Relaxed structures: NaAgIn2Te4

In NaAgIn2Te4, one Ag atom in 4 was replaced by Zn, Cd or Pb. All runs used one cell of 32 atoms, in which the atoms and the lattice relaxed.

Zn substituting for Ag in NaAgIn2Te4 (I-4), 1 in 4, relaxed in r2SCAN:
{"group": "I-4", "cell": {"a": 9.551, "c": 25.418}, "sites": [["Ag", "2a", 0, 0, 0], ["Ag", "2b", 0, 0, 0.5], ["Ag", "2c", 0, 0.5, 0.25], ["In", "4e", 0, 0, 0.249], ["In", "4f", 0, 0.5, 0.003], ["In", "8g", 0.2409, 0.7512, 0.6244], ["Na", "8g", 0.2485, 0.2491, 0.1259], ["Te", "8g", 0.0075, 0.7482, 0.5578], ["Te", "8g", 0.0141, 0.2498, 0.3098], ["Te", "8g", 0.0147, 0.2644, 0.8078], ["Te", "8g", 0.0167, 0.7529, 0.0613], ["Zn", "2d", 0, 0.5, 0.75]]}

Zn substituting for Ag in NaAgIn2Te4 (I-4), 1 in 4, relaxed in PBEsol:
{"group": "I-4", "cell": {"a": 9.444, "c": 25.354}, "sites": [["Ag", "2a", 0, 0, 0], ["Ag", "2b", 0, 0, 0.5], ["Ag", "2c", 0, 0.5, 0.25], ["In", "4e", 0, 0, 0.2494], ["In", "4f", 0, 0.5, 0.0027], ["In", "8g", 0.2412, 0.7518, 0.6243], ["Na", "8g", 0.2479, 0.2489, 0.1259], ["Te", "8g", 0.0067, 0.7512, 0.5575], ["Te", "8g", 0.0133, 0.2528, 0.3092], ["Te", "8g", 0.0147, 0.2645, 0.8076], ["Te", "8g", 0.0164, 0.7556, 0.0605], ["Zn", "2d", 0, 0.5, 0.75]]}

Cd substituting for Ag in NaAgIn2Te4 (I-4), 1 in 4, relaxed in r2SCAN:
{"group": "I-4", "cell": {"a": 9.599, "c": 25.563}, "sites": [["Ag", "2a", 0, 0, 0], ["Ag", "2b", 0, 0, 0.5], ["Ag", "2c", 0, 0.5, 0.25], ["Cd", "2d", 0, 0.5, 0.75], ["In", "4e", 0, 0, 0.2514], ["In", "4f", 0, 0.5, 0.0007], ["In", "8g", 0.2459, 0.2463, 0.377], ["Na", "8g", 0.2472, 0.7478, 0.3756], ["Te", "8g", 0.01, 0.75, 0.5587], ["Te", "8g", 0.0146, 0.2494, 0.8113], ["Te", "8g", 0.0147, 0.2513, 0.3097], ["Te", "8g", 0.0152, 0.7511, 0.0594]]}

Cd substituting for Ag in NaAgIn2Te4 (I-4), 1 in 4, relaxed in PBEsol:
{"group": "I-4", "cell": {"a": 9.491, "c": 25.485}, "sites": [["Ag", "2a", 0, 0, 0], ["Ag", "2b", 0, 0, 0.5], ["Ag", "2c", 0, 0.5, 0.25], ["Cd", "2d", 0, 0.5, 0.75], ["In", "4e", 0, 0, 0.2517], ["In", "4f", 0, 0.5, 0.0007], ["In", "8g", 0.2459, 0.2465, 0.3769], ["Na", "8g", 0.2463, 0.7481, 0.3758], ["Te", "8g", 0.01, 0.7529, 0.5582], ["Te", "8g", 0.0136, 0.2499, 0.8111], ["Te", "8g", 0.0144, 0.2543, 0.309], ["Te", "8g", 0.0147, 0.7542, 0.0589]]}

Pb substituting for Ag in NaAgIn2Te4 (I-4), 1 in 4, relaxed in r2SCAN:
{"group": "I-4", "cell": {"a": 9.739, "c": 25.317}, "sites": [["Ag", "2a", 0, 0, 0], ["Ag", "2b", 0, 0, 0.5], ["Ag", "2c", 0, 0.5, 0.25], ["In", "4e", 0, 0, 0.2538], ["In", "4f", 0, 0.5, 0.5032], ["In", "8g", 0.2415, 0.2531, 0.3786], ["Na", "8g", 0.2416, 0.7445, 0.3775], ["Pb", "2d", 0, 0.5, 0.75], ["Te", "8g", 0.0127, 0.7515, 0.5602], ["Te", "8g", 0.0146, 0.7468, 0.0558], ["Te", "8g", 0.0148, 0.2296, 0.8172], ["Te", "8g", 0.0163, 0.2555, 0.3094]]}

Pb substituting for Ag in NaAgIn2Te4 (I-4), 1 in 4, relaxed in PBEsol:
{"group": "I-4", "cell": {"a": 9.623, "c": 25.272}, "sites": [["Ag", "2a", 0, 0, 0], ["Ag", "2b", 0, 0, 0.5], ["Ag", "2c", 0, 0.5, 0.25], ["In", "4e", 0, 0, 0.2534], ["In", "4f", 0, 0.5, 0.5031], ["In", "8g", 0.2414, 0.2531, 0.3787], ["Na", "8g", 0.2391, 0.7447, 0.3776], ["Pb", "2d", 0, 0.5, 0.75], ["Te", "8g", 0.0123, 0.7547, 0.5595], ["Te", "8g", 0.0133, 0.2305, 0.8175], ["Te", "8g", 0.014, 0.7499, 0.0554], ["Te", "8g", 0.0167, 0.2577, 0.3085]]}
